Relaxed structures: TbNi4Au

One point defect at a time was put into TbNi4Au: Au-on-Ni antisite; Tb vacancy; Ni-on-Au antisite. The perfect cell has 24 atoms. Its lattice was held, and the atoms relaxed.

TbNi4Au (F-43m), spin-polarized, relaxed in r2SCAN (VASP):
{"group": "F-43m", "cell": {"a": 6.916}, "sites": [["Au", "4c", 0.25, 0.25, 0.25], ["Ni", "16e", 0.1241, 0.1241, 0.6241], ["Tb", "4a", 0, 0, 0]]}

A neutral Au-on-Ni antisite in TbNi4Au (F-43m), 24-atom cell, spin-polarized, relaxed in PBEsol (our DFT code):
{"group": "R3m", "cell": {"a": 9.682, "c": 11.858}, "sites": [["Au", "3a", 0, 0, 0.3759], ["Au", "3a", 0, 0, 0.7515], ["Au", "9b", 0.0077, 0.5039, 0.7502], ["Ni", "9b", 0.0841, 0.1683, 0.5482], ["Ni", "9b", 0.1669, 0.3338, 0.7087], ["Ni", "9b", 0.1699, 0.0849, 0.2021], ["Ni", "18c", 0.0008, 0.2503, 0.8745], ["Tb", "3a", 0, 0, 0.9973], ["Tb", "9b", 0.169, 0.338, 0.3335]]}

A neutral Au-on-Ni antisite in TbNi4Au (F-43m), 24-atom cell, spin-polarized, relaxed in r2SCAN (VASP):
{"group": "R3m", "cell": {"a": 9.78, "c": 11.978}, "sites": [["Au", "3a", 0, 0, 0.3762], ["Au", "3a", 0, 0, 0.7511], ["Au", "9b", 0.0092, 0.5046, 0.7503], ["Ni", "9b", 0.084, 0.1679, 0.5488], ["Ni", "9b", 0.167, 0.3339, 0.709], ["Ni", "9b", 0.1703, 0.0851, 0.2017], ["Ni", "18c", 0.001, 0.2507, 0.8742], ["Tb", "3a", 0, 0, 0.9966], ["Tb", "9b", 0.1687, 0.3374, 0.3337]]}

A neutral Tb vacancy in TbNi4Au (F-43m), 24-atom cell, spin-polarized, relaxed in PBEsol (our DFT code):
{"group": "P-43m", "cell": {"a": 6.846}, "sites": [["Au", "4e", 0.2364, 0.2364, 0.2364], ["Ni", "4e", 0.3755, 0.3755, 0.6245], ["Ni", "12i", 0.1241, 0.1241, 0.6264], ["Tb", "3c", 0, 0.5, 0.5]]}

A neutral Tb vacancy in TbNi4Au (F-43m), 24-atom cell, spin-polarized, relaxed in r2SCAN (VASP):
{"group": "P-43m", "cell": {"a": 6.916}, "sites": [["Au", "4e", 0.2357, 0.2357, 0.2357], ["Ni", "4e", 0.376, 0.376, 0.624], ["Ni", "12i", 0.1235, 0.1235, 0.6276], ["Tb", "3c", 0, 0.5, 0.5]]}

A neutral Ni-on-Au antisite in TbNi4Au (F-43m), 24-atom cell, spin-polarized, relaxed in PBEsol (our DFT code):
{"group": "P-43m", "cell": {"a": 6.846}, "sites": [["Au", "3c", 0, 0.5, 0.5], ["Ni", "1a", 0, 0, 0], ["Ni", "4e", 0.3741, 0.3741, 0.3741], ["Ni", "12i", 0.1244, 0.1244, 0.3716], ["Tb", "4e", 0.2457, 0.2457, 0.7543]]}

A neutral Ni-on-Au antisite in TbNi4Au (F-43m), 24-atom cell, spin-polarized, relaxed in r2SCAN (VASP):
{"group": "P-43m", "cell": {"a": 6.916}, "sites": [["Au", "3c", 0, 0.5, 0.5], ["Ni", "1a", 0, 0, 0], ["Ni", "4e", 0.3733, 0.3733, 0.3733], ["Ni", "12i", 0.1239, 0.1239, 0.3696], ["Tb", "4e", 0.2478, 0.2478, 0.7522]]}
